Computed properties of Mn2Fe5Pt (P4mm)

The starting structure is that of MnFe3 (P4/mmm), with 1/6 of the Fe replaced by Pt in one ordered arrangement.

Method
Structure relaxed by PBEsol in the program GPAW. Also run on that structure: LDA (VASP). Relaxed separately: the machine-learned potential PET-OMat-S and vdW-DF2 (VASP).

Computing times, on virtual CPUs of a shared Intel Xeon server
Method | k-points | One run
PBEsol (GPAW) | 12×12×3 | 11 min on 8 CPUs
LDA (VASP) | 12×12×3 | not given
vdW-DF2 (VASP) | 12×12×3 | not given
r2SCAN (VASP) | 12×12×3 | not given
PET-OMat-S | n/a | under 1 s on 1 CPU
PBEsol+DMFT (w2dynamics) | 14×14×4 | not given
One run is the wall time to compute the 8-atom cell from scratch, at fixed geometry with those k-points, plus any analysis of its bands, orbitals and charges, which differs between methods. DMFT's k-points and times are for primitive cells, which can have fewer atoms, and one run covers its bands and all the iterations of its loop.

The formation energy's elemental references include antiferromagnetic fcc Mn. vdW-DF2 is the second nonlocal van der Waals functional, made for molecules. The density of states is a broadened average over interpolated bands, and can be 20% or more from the value at the Fermi level itself. The spins were started parallel, and another order may lie lower. The k-mesh alone can make changes of about 3% in the density of states, so its trend here is hardly resolved.

Properties
Formation energy (eV/atom): PBEsol gives 0.029, PET-OMat-S gives −0.009, vdW-DF2 gives 0.001
Spin moment per atom (μB): PBEsol gives 1.89, LDA gives 1.78, vdW-DF2 gives 1.95
Volume per atom (Å³): PBEsol gives 11.67, PET-OMat-S gives 12.18, vdW-DF2 gives 12.93
Bulk modulus (GPa): PET-OMat-S gives 117
Density of states at E_F (states/eV per atom): PBEsol gives 1.09, LDA gives 1.31, vdW-DF2 gives 1.08

It has no band gap in PBEsol, and the states at the Fermi level are mainly Fe d and Mn d. Dynamical mean-field theory (PBEsol+DMFT in w2dynamics; U = 6.6 eV and J = 0.82 eV on Fe d; U = 6 eV and J = 0.76 eV on Mn d) describes the paramagnet at 600 K. Such results depend on U and J. The paramagnet is a bad metal, in which d electrons of Mn and Fe scatter too strongly to form quasiparticles, so it has no mass enhancement. It has unscreened d moments of up to 3.2 μB.

Stability
At 0 K, PET-OMat-S finds no imaginary vibration in a supercell of 32 atoms. In PBEsol it is unstable against its elements.

Structure
The crystal is tetragonal (P4mm). Its primitive cell in extended XYZ format, in Å:
8
Lattice="2.8227 0 0 0 2.8227 0 0 0 11.7152" pbc="T T T"
Mn 1.411 1.411 3.02
Mn 1.411 1.411 8.548
Fe 0 0 4.373
Fe 0 0 1.627
Fe 1.411 1.411 0.249
Fe 0 0 7.155
Fe 1.411 1.411 5.781
Pt 0 0 10.251